Relaxed structures: LiLaSb2O7

In LiLaSb2O7, every Sb atom was replaced by P or Bi. Each began in the structure of LiLaSb2O7, and the atoms and the lattice relaxed within its symmetry.

LiLaSb2O7 (I-4m2), unstable to distortion according to a learned potential, relaxed in PW91 (SIESTA):
{"group": "I-4m2", "cell": {"a": 3.963, "c": 20.326}, "sites": [["La", "2a", 0, 0, 0], ["Li", "2d", 0, 0.5, 0.75], ["O", "2b", 0, 0, 0.5], ["O", "4e", 0, 0, 0.2941], ["O", "4f", 0, 0.5, 0.0835], ["O", "4f", 0, 0.5, 0.5852], ["Sb", "4e", 0, 0, 0.3869]]}

LiLaP2O7 (I-4m2), unstable to distortion according to a learned potential, relaxed in PW91 (SIESTA):
{"group": "I-4m2", "cell": {"a": 3.404, "c": 20.921}, "sites": [["La", "2a", 0, 0, 0], ["Li", "2d", 0, 0.5, 0.75], ["O", "2b", 0, 0, 0.5], ["O", "4e", 0, 0, 0.3023], ["O", "4f", 0, 0.5, 0.0982], ["O", "4f", 0, 0.5, 0.5998], ["P", "4e", 0, 0, 0.3748]]}

LiLaBi2O7 (I-4m2), unstable to distortion according to a learned potential, relaxed in PW91 (SIESTA):
{"group": "I-4m2", "cell": {"a": 4.133, "c": 20.736}, "sites": [["Bi", "4e", 0, 0, 0.3856], ["La", "2a", 0, 0, 0], ["Li", "2d", 0, 0.5, 0.75], ["O", "2b", 0, 0, 0.5], ["O", "4e", 0, 0, 0.288], ["O", "4f", 0, 0.5, 0.0791], ["O", "4f", 0, 0.5, 0.5805]]}

LiLaP2O7 (I-4m2), held on the lattice of LiLaSb2O7, relaxed in LDA (VASP):
{"group": "I-4m2", "cell": {"a": 3.874, "c": 19.354}, "sites": [["La", "2a", 0, 0, 0], ["Li", "2d", 0, 0.5, 0.75], ["O", "2b", 0, 0, 0.5], ["O", "4e", 0, 0, 0.3206], ["O", "4f", 0, 0.5, 0.0819], ["O", "4f", 0, 0.5, 0.583], ["P", "4e", 0, 0, 0.3986]]}

LiLaP2O7 (I-4m2), held on the lattice of LiLaSb2O7, relaxed in PW91 (SIESTA):
{"group": "I-4m2", "cell": {"a": 3.966, "c": 20.299}, "sites": [["La", "2a", 0, 0, 0], ["Li", "2d", 0, 0.5, 0.75], ["O", "2b", 0, 0, 0.5], ["O", "4e", 0, 0, 0.3214], ["O", "4f", 0, 0.5, 0.081], ["O", "4f", 0, 0.5, 0.5819], ["P", "4e", 0, 0, 0.3971]]}
